Tetragonal VNO5 from first principles

The starting structure is that of MoPO5 (P4/n), with Mo replaced by V, and P replaced by N.

VASP relaxed the atoms and the lattice in PBE+U, with PBE PAW potentials (N, O, V_pv), a 520 eV cutoff, Gaussian smearing of 0.05 eV, U = 3.25 eV on V d and 4×4×4 k-points along the computed cell's own vectors. r2SCAN was run once at that geometry, with no U, from the same starting spins. The spins are collinear and spin–orbit coupling is left out, so no moment has an orbital part. An atom's moment is the part within a sphere round it, so the atoms' moments needn't add up to the cell's.

Computing times, on virtual CPUs of a shared server
Method | k-points | Work | Runs | Total CPU time
PBE+U (VASP) | 4×4×4 | 1 cell of 14 atoms, relaxed | 9 | 77 min
r2SCAN (VASP) | 4×4×4 | 1 cell of 14 atoms, fixed geometry | 1 | 14 min
A total includes any relaxation, mostly from another method's geometry, and further runs for band edges, spin states, other properties or references, whose cells and meshes can differ.

The atoms moved far, or the cell changed much in shape, as it relaxed. So its bonds may not be those of the starting structure. The PBE+U formation energy is against the pure elements, each relaxed by the same method but with no U on V. It includes the fitted corrections of Wang et al. (2021) that the Materials Project uses: −0.687 eV for each O and −1.700 eV for each V. In a test on known compounds, such values lay typically 0.05 eV per atom from measured enthalpies, and over 0.18 in one case of ten. It doesn't show whether the crystal is stable against other compounds.

Property | Method and value
Net spin moment of the 14-atom cell | PBE+U gives 0.00 μB, r2SCAN gives 0.00 μB
Formation energy | PBE+U gives −1.127 eV/atom
Volume | PBE+U gives 13.24 Å³ per atom

In PBE+U the state given has no atom with a moment of 0.1 μB or more, and a gap at the computed k-points. Its spins started with sizes of 3 μB on V. The crystal was first relaxed from a start with parallel spins, and two other patterns of signs were then tried at that geometry. Both ended with much the same moments as the first. An order that wasn't tried may lie lower. The relaxation kept the symmetry of the atoms and their starting spins. Any distortions of under 0.02 Å were then averaged out.

The crystal is tetragonal, P4/n (No. 85, origin choice 1), with a = 5.599 Å, c = 5.912 Å. These and the sites are of the conventional cell, and the computed one has 14 atoms.

Element | Site | Position | Spin moment in PBE+U (μB) | Spin moment in r2SCAN (μB)
N | 2b | 0, 0, 1/2 | 0.00 | 0.00
O | 8g | 0.1733, 0.0912, 0.3579 | 0.00 | 0.00
O | 2c | 1/2, 0, 0.0301 | 0.00 | 0.00
V | 2c | 1/2, 0, 0.3001 | 0.00 | 0.00